Relaxed structures: In3Ga3B2As8

In In3Ga3B2As8, one In atom in 6 (site 2 of 3) was replaced by Al, Cd or Pb. All runs used one cell of 32 atoms, in which the atoms and the lattice relaxed.

In3Ga3B2As8 (Pm), relaxed in r2SCAN:
{"group": "Pm", "cell": {"a": 6.951, "b": 3.954, "c": 13.129, "beta": 99.3}, "sites": [["As", "1a", 0.0468, 0, 0.6938], ["As", "1a", 0.3248, 0, 0.4421], ["As", "1a", 0.5937, 0, 0.1773], ["As", "1a", 0.7867, 0, 0.9444], ["As", "1b", 0.0156, 0.5, 0.1882], ["As", "1b", 0.3568, 0.5, 0.9696], ["As", "1b", 0.5776, 0.5, 0.6815], ["As", "1b", 0.7829, 0.5, 0.3994], ["B", "1a", 0.5272, 0, 0.015], ["B", "1b", 0.7443, 0.5, 0.2363], ["Ga", "1a", 0.7421, 0, 0.7562], ["Ga", "1b", 0.5086, 0.5, 0.4935], ["Ga", "1b", 0.9942, 0.5, 0.0034], ["In", "1a", 0.2516, 0, 0.2432], ["In", "1a", 0.9822, 0, 0.4909], ["In", "1b", 0.2647, 0.5, 0.765]]}

In3Ga3B2As8 (Pm), relaxed in PBEsol:
{"group": "Pm", "cell": {"a": 6.941, "b": 3.926, "c": 13.086, "beta": 99.32}, "sites": [["As", "1a", 0.0463, 0, 0.6943], ["As", "1a", 0.3223, 0, 0.4415], ["As", "1a", 0.5951, 0, 0.1772], ["As", "1a", 0.786, 0, 0.9454], ["As", "1b", 0.0139, 0.5, 0.1877], ["As", "1b", 0.3608, 0.5, 0.9714], ["As", "1b", 0.5771, 0.5, 0.6812], ["As", "1b", 0.7812, 0.5, 0.398], ["B", "1a", 0.5269, 0, 0.0145], ["B", "1b", 0.7429, 0.5, 0.2353], ["Ga", "1a", 0.742, 0, 0.7575], ["Ga", "1b", 0.5086, 0.5, 0.4933], ["Ga", "1b", 0.9968, 0.5, 0.0023], ["In", "1a", 0.2524, 0, 0.2423], ["In", "1a", 0.981, 0, 0.4914], ["In", "1b", 0.2667, 0.5, 0.7667]]}

In3Ga3B2As8 (Pm), relaxed in r2SCAN+rVV10:
{"group": "Pm", "cell": {"a": 6.924, "b": 3.936, "c": 13.086, "beta": 99.28}, "sites": [["As", "1a", 0.0156, 0, 0.1882], ["As", "1a", 0.3571, 0, 0.9697], ["As", "1a", 0.5781, 0, 0.6812], ["As", "1a", 0.7825, 0, 0.3991], ["As", "1b", 0.0469, 0.5, 0.6939], ["As", "1b", 0.3242, 0.5, 0.4424], ["As", "1b", 0.5937, 0.5, 0.1774], ["As", "1b", 0.787, 0.5, 0.9444], ["B", "1a", 0.7435, 0, 0.236], ["B", "1b", 0.5269, 0.5, 0.015], ["Ga", "1a", 0.5086, 0, 0.4934], ["Ga", "1a", 0.995, 0, 0.0032], ["Ga", "1b", 0.7421, 0.5, 0.7564], ["In", "1a", 0.2654, 0, 0.7651], ["In", "1b", 0.2519, 0.5, 0.2434], ["In", "1b", 0.9814, 0.5, 0.4912]]}

In3Ga3B2As8 (Pm), relaxed in HSE06:
{"group": "Pm", "cell": {"a": 6.949, "b": 3.945, "c": 13.15, "beta": 99.31}, "sites": [["As", "1a", 0.0155, 0, 0.1887], ["As", "1a", 0.358, 0, 0.9694], ["As", "1a", 0.5776, 0, 0.6815], ["As", "1a", 0.7828, 0, 0.399], ["As", "1b", 0.0472, 0.5, 0.6934], ["As", "1b", 0.3237, 0.5, 0.4416], ["As", "1b", 0.5939, 0.5, 0.1775], ["As", "1b", 0.7861, 0.5, 0.9449], ["B", "1a", 0.7435, 0, 0.2362], ["B", "1b", 0.5268, 0.5, 0.0153], ["Ga", "1a", 0.5086, 0, 0.4933], ["Ga", "1a", 0.9948, 0, 0.0039], ["Ga", "1b", 0.7426, 0.5, 0.7567], ["In", "1a", 0.2653, 0, 0.7648], ["In", "1b", 0.2517, 0.5, 0.2433], ["In", "1b", 0.9819, 0.5, 0.4906]]}

In3Ga3B2As8 (Pm), relaxed in B3LYP:
{"group": "Pm", "cell": {"a": 7.042, "b": 4.02, "c": 13.324, "beta": 99.32}, "sites": [["As", "1a", 0.017, 0, 0.1892], ["As", "1a", 0.3557, 0, 0.9685], ["As", "1a", 0.5764, 0, 0.6821], ["As", "1a", 0.7846, 0, 0.4001], ["As", "1b", 0.0471, 0.5, 0.693], ["As", "1b", 0.3255, 0.5, 0.4414], ["As", "1b", 0.5937, 0.5, 0.1773], ["As", "1b", 0.7856, 0.5, 0.9445], ["B", "1a", 0.7469, 0, 0.2374], ["B", "1b", 0.5282, 0.5, 0.0156], ["Ga", "1a", 0.5082, 0, 0.4935], ["Ga", "1a", 0.9919, 0, 0.0047], ["Ga", "1b", 0.7419, 0.5, 0.7555], ["In", "1a", 0.2625, 0, 0.7641], ["In", "1b", 0.2512, 0.5, 0.2435], ["In", "1b", 0.9836, 0.5, 0.4898]]}

Al substituting for In (site 2 of 3) in In3Ga3B2As8 (Pm), 1 in 6, relaxed in r2SCAN:
32
Lattice="0 -7.8681 0 6.916 -3.934 0.0447 -2.221 3.934 12.8772" pbc="T T T"
As 4.382 -7.887 0.431
As 4.382 -3.915 0.431
As 1.332 -5.901 0.748
As 1.354 -1.967 0.71
In 4.591 -7.918 3.088
In 4.591 -3.885 3.088
Ga 1.25 -1.967 3.133
Ga 1.225 -5.901 3.192
As 5.915 -5.901 3.946
As 2.227 -7.877 4.113
As 2.227 -3.925 4.113
As 5.938 -9.835 4.196
Ga 2.276 -3.926 6.538
In -0.997 -1.967 6.522
Ga 2.276 -0.008 6.538
Al -1.023 -5.901 6.636
As 3.438 -5.901 7.189
As 3.518 -1.967 7.186
As 0.12 -4.002 7.694
As 0.12 0.068 7.694
In 3.489 -5.901 9.756
B 0.06 -3.949 9.818
In 3.487 -1.967 9.767
B 0.06 0.015 9.818
As 4.997 -7.867 10.491
As 4.997 -3.935 10.491
As 0.978 -5.901 10.592
As 0.971 -1.967 10.593
B 1.072 -1.967 12.715
B 1.089 1.967 12.693
Ga -2.18 -3.932 12.831
Ga -2.18 -0.002 12.831

Al substituting for In (site 2 of 3) in In3Ga3B2As8 (Pm), 1 in 6, relaxed in PBEsol:
32
Lattice="0 -7.825 0 6.8982 -3.9125 0.0442 -2.216 3.9125 12.8348" pbc="T T T"
As 4.35 -7.843 0.413
As 4.35 -3.895 0.413
As 1.334 -5.869 0.735
As 1.355 -1.956 0.695
In 4.572 -7.878 3.066
In 4.572 -3.86 3.066
Ga 1.251 -1.956 3.109
Ga 1.225 -5.869 3.167
As 5.9 -5.869 3.925
As 2.221 -7.834 4.104
As 2.221 -3.903 4.104
As 5.927 -9.781 4.178
Ga 2.264 -3.904 6.522
In -0.982 -1.956 6.495
Ga 2.264 -0.008 6.522
Al -1.011 -5.869 6.617
As 3.441 -5.869 7.163
As 3.513 -1.956 7.163
As 0.123 -3.978 7.69
As 0.123 0.065 7.69
In 3.475 -5.869 9.724
In 3.476 -1.956 9.737
B 0.072 -3.922 9.8
B 0.072 0.01 9.8
As 4.994 -7.822 10.457
As 4.994 -3.916 10.457
As 0.969 -5.869 10.559
As 0.963 -1.956 10.562
B 1.071 -1.956 12.679
B 1.085 1.956 12.653
Ga -2.193 -3.91 12.795
Ga -2.193 -0.002 12.795

Al substituting for In (site 2 of 3) in In3Ga3B2As8 (Pm), 1 in 6, relaxed in HSE06:
32
Lattice="0 -7.8513 0 6.9153 -3.9257 0.0427 -2.2246 3.9257 12.8973" pbc="T T T"
As 4.374 -7.868 0.432
As 4.374 -3.909 0.432
As 1.339 -5.888 0.74
As 1.358 -1.963 0.705
In 4.583 -7.896 3.093
In 4.583 -3.881 3.093
Ga 1.247 -1.963 3.132
Ga 1.222 -5.888 3.188
As 5.91 -5.888 3.96
As 2.225 -7.859 4.121
As 2.225 -3.918 4.121
As 5.93 -9.814 4.192
In -1 -1.963 6.538
Al -1.021 -5.888 6.645
Ga 2.273 -3.918 6.55
Ga 2.273 -0.008 6.55
As 3.441 -5.888 7.208
As 3.521 -1.963 7.202
As 0.118 -3.992 7.712
As 0.118 0.066 7.712
In 3.486 -5.888 9.771
B 0.063 -3.939 9.836
In 3.486 -1.963 9.778
B 0.063 0.013 9.836
As 4.997 -7.85 10.501
As 4.997 -3.927 10.501
As 0.974 -5.888 10.608
As 0.969 -1.963 10.606
B 1.074 -1.963 12.73
B 1.087 1.963 12.71
Ga -2.188 -3.923 12.846
Ga -2.188 -0.002 12.846

Al substituting for In (site 2 of 3) in In3Ga3B2As8 (Pm), 1 in 6, relaxed in B3LYP:
32
Lattice="0 -7.9965 0 7.0061 -3.9983 0.0412 -2.2578 3.9983 13.0722" pbc="T T T"
As 4.447 -8.016 0.45
As 4.447 -3.979 0.45
As 1.372 -1.999 0.718
As 1.362 -5.997 0.754
In 4.66 -8.037 3.145
In 4.66 -3.958 3.145
Ga 1.242 -5.997 3.246
Ga 1.263 -1.999 3.187
As 5.99 -5.997 4.028
As 6.006 -9.996 4.249
As 2.262 -8.006 4.168
As 2.262 -3.989 4.168
Ga 2.305 -3.989 6.633
In -1.029 -1.999 6.644
Ga 2.305 -0.009 6.633
Al -1.048 -5.997 6.734
As 3.469 -5.997 7.307
As 3.56 -1.999 7.303
As 0.107 -4.071 7.799
As 0.107 0.073 7.799
In 3.529 -5.997 9.898
In 3.53 -1.999 9.908
B 0.039 -4.02 9.952
B 0.039 0.022 9.952
As 5.049 -7.995 10.634
As 5.049 -4 10.634
As 0.978 -1.999 10.749
As 0.983 -5.997 10.755
B 1.079 -1.999 12.897
B 1.09 1.999 12.884
Ga -2.201 -3.993 13.01
Ga -2.201 -0.006 13.01

Cd substituting for In (site 2 of 3) in In3Ga3B2As8 (Pm), 1 in 6, relaxed in r2SCAN:
32
Lattice="0 -7.7852 0 6.9743 -3.8926 0.0773 -2.1801 3.8926 13.0138" pbc="T T T"
As 4.419 -7.775 0.45
As 4.419 -3.903 0.45
As 1.387 -5.839 0.726
As 1.37 -1.946 0.756
In 4.585 -7.784 3.104
In 4.585 -3.894 3.104
Ga 1.244 -5.839 3.158
Ga 1.256 -1.946 3.2
As 5.975 -9.731 4.017
As 5.978 -5.839 4.095
As 2.237 -7.774 4.202
As 2.237 -3.904 4.202
Cd -0.961 -5.839 6.52
Ga 2.298 -3.867 6.658
In -0.989 -1.946 6.652
Ga 2.298 -0.026 6.658
As 3.487 -5.839 7.32
As 3.548 -1.946 7.278
As 0.198 -3.931 7.872
As 0.198 0.039 7.872
In 3.567 -1.946 9.838
In 3.567 -5.839 9.896
B 0.134 -3.878 9.967
B 0.134 -0.014 9.967
As 5.109 -7.793 10.651
As 5.109 -3.885 10.651
As 1.062 -1.946 10.744
As 1.052 -5.839 10.757
B 1.168 -1.946 12.84
B 1.157 1.946 12.863
Ga -2.138 -3.893 12.963
Ga -2.138 0 12.963

Cd substituting for In (site 2 of 3) in In3Ga3B2As8 (Pm), 1 in 6, relaxed in PBEsol:
32
Lattice="0 -7.7201 0 6.9595 -3.8601 0.0785 -2.1728 3.8601 12.9743" pbc="T T T"
As 4.391 -7.71 0.439
As 4.391 -3.87 0.439
As 1.392 -5.79 0.711
As 1.374 -1.93 0.744
In 4.564 -7.715 3.091
Ga 1.246 -5.79 3.132
In 4.564 -3.865 3.091
Ga 1.259 -1.93 3.178
As 5.969 -9.65 4.004
As 5.975 -5.79 4.088
As 2.231 -7.707 4.202
As 2.231 -3.873 4.202
Cd -0.942 -5.79 6.491
In -0.975 -1.93 6.64
Ga 2.285 -3.828 6.652
Ga 2.285 -0.032 6.652
As 3.571 -1.93 7.244
As 3.49 -5.79 7.291
As 0.198 -3.911 7.866
As 0.198 0.051 7.866
In 3.552 -1.93 9.799
In 3.557 -5.79 9.861
B 0.146 -3.85 9.953
B 0.146 -0.01 9.953
As 5.109 -7.731 10.62
As 5.109 -3.849 10.62
As 1.048 -5.79 10.727
As 1.057 -1.93 10.709
B 1.171 -1.93 12.801
B 1.159 1.93 12.828
Ga -2.149 -3.86 12.926
Ga -2.149 0 12.926

Cd substituting for In (site 2 of 3) in In3Ga3B2As8 (Pm), 1 in 6, relaxed in HSE06:
32
Lattice="0 -7.7861 0 6.9639 -3.893 0.0715 -2.188 3.893 13.0322" pbc="T T T"
As 4.403 -7.776 0.443
As 4.403 -3.903 0.443
As 1.387 -5.84 0.722
As 1.371 -1.947 0.75
In 4.578 -7.784 3.099
In 4.578 -3.895 3.099
Ga 1.245 -5.84 3.158
Ga 1.257 -1.947 3.2
As 5.958 -9.733 4.012
As 5.961 -5.84 4.093
As 2.234 -7.775 4.2
As 2.234 -3.904 4.2
Cd -0.98 -5.84 6.517
In -1.005 -1.947 6.648
Ga 2.295 -3.87 6.652
Ga 2.295 -0.023 6.652
As 3.473 -5.84 7.346
As 3.528 -1.947 7.311
As 0.197 -3.931 7.891
As 0.197 0.038 7.891
In 3.56 -5.84 9.92
In 3.559 -1.947 9.868
B 0.128 -3.882 9.985
B 0.128 -0.011 9.985
As 5.089 -7.793 10.657
As 5.089 -3.886 10.657
As 1.039 -5.84 10.769
As 1.048 -1.947 10.756
B 1.154 -1.947 12.855
B 1.145 1.947 12.878
Ga -2.144 -3.893 12.981
Ga -2.144 0 12.981

Pb substituting for In (site 2 of 3) in In3Ga3B2As8 (Pm), 1 in 6, relaxed in r2SCAN:
32
Lattice="0 -7.9366 0 6.9714 -3.9683 0.0688 -2.1948 3.9683 13.0168" pbc="T T T"
As 4.404 -7.92 0.411
As 4.404 -3.985 0.411
As 1.378 -5.952 0.719
As 1.361 -1.984 0.744
In 4.572 -7.885 3.055
In 4.572 -4.02 3.055
Ga 1.259 -5.952 3.156
Ga 1.248 -1.984 3.19
As 5.92 -9.921 3.844
As 5.96 -5.952 4.072
As 2.222 -7.931 4.175
As 2.222 -3.974 4.175
Pb -0.941 -5.952 6.554
Ga 2.335 -3.98 6.617
In -1.006 -1.984 6.639
Ga 2.335 0.011 6.617
As 3.482 -5.952 7.349
As 3.451 -1.984 7.346
As 0.247 -3.903 7.89
As 0.247 -0.065 7.89
In 3.561 -5.952 9.944
In 3.572 -1.984 9.943
B 0.122 -3.963 10
B 0.122 -0.005 10
As 5.09 -7.934 10.654
As 5.09 -3.971 10.654
As 1.027 -5.952 10.755
As 1.036 -1.984 10.755
B 1.141 -1.984 12.849
B 1.129 1.984 12.869
Ga -2.151 -3.967 12.992
Ga -2.151 -0.001 12.992

Pb substituting for In (site 2 of 3) in In3Ga3B2As8 (Pm), 1 in 6, relaxed in PBEsol:
32
Lattice="0 -7.8925 0 6.9485 -3.9462 0.066 -2.1924 3.9462 12.9732" pbc="T T T"
As 4.367 -7.879 0.393
As 4.367 -3.96 0.393
As 1.374 -5.919 0.711
As 1.36 -1.973 0.73
In 4.553 -7.845 3.035
In 4.553 -3.994 3.035
Ga 1.26 -5.919 3.14
Ga 1.252 -1.973 3.165
As 5.905 -9.866 3.846
As 5.944 -5.919 4.043
As 2.216 -7.888 4.162
As 2.216 -3.951 4.162
Pb -0.926 -5.919 6.545
Ga 2.326 -3.957 6.593
In -1.005 -1.973 6.603
Ga 2.326 0.011 6.593
As 3.474 -5.919 7.328
As 3.449 -1.973 7.325
As 0.251 -3.869 7.875
As 0.251 -0.077 7.875
In 3.544 -5.919 9.915
In 3.553 -1.973 9.915
B 0.126 -3.943 9.974
B 0.126 -0.003 9.974
As 5.077 -7.89 10.616
As 5.077 -3.949 10.616
As 1.012 -5.919 10.716
As 1.019 -1.973 10.718
B 1.125 -1.973 12.807
B 1.115 1.973 12.823
Ga -2.165 -3.945 12.955
Ga -2.165 -0.002 12.955

Pb substituting for In (site 2 of 3) in In3Ga3B2As8 (Pm), 1 in 6, relaxed in r2SCAN+rVV10:
32
Lattice="0 -7.8989 0 6.9423 -3.9495 0.0716 -2.1801 3.9495 12.9737" pbc="T T T"
As 4.382 -7.881 0.409
As 4.382 -3.967 0.409
As 1.371 -5.924 0.717
As 1.351 -1.975 0.744
In 4.542 -7.842 3.045
In 4.542 -4.007 3.045
Ga 1.252 -5.924 3.144
Ga 1.243 -1.975 3.179
As 5.887 -9.874 3.818
As 5.934 -5.924 4.064
As 2.206 -7.892 4.17
As 2.206 -3.956 4.17
Pb -0.913 -5.924 6.515
Ga 2.333 -3.957 6.601
In -0.992 -1.975 6.617
Ga 2.333 0.008 6.601
As 3.475 -5.924 7.327
As 3.461 -1.975 7.318
As 0.254 -3.884 7.869
As 0.254 -0.065 7.869
In 3.55 -5.924 9.914
In 3.563 -1.975 9.907
B 0.13 -3.946 9.972
B 0.13 -0.004 9.972
As 5.073 -7.896 10.625
As 5.073 -3.952 10.625
As 1.027 -5.924 10.72
As 1.036 -1.975 10.717
B 1.144 -1.975 12.806
B 1.131 1.975 12.83
Ga -2.144 -3.948 12.954
Ga -2.144 -0.001 12.954
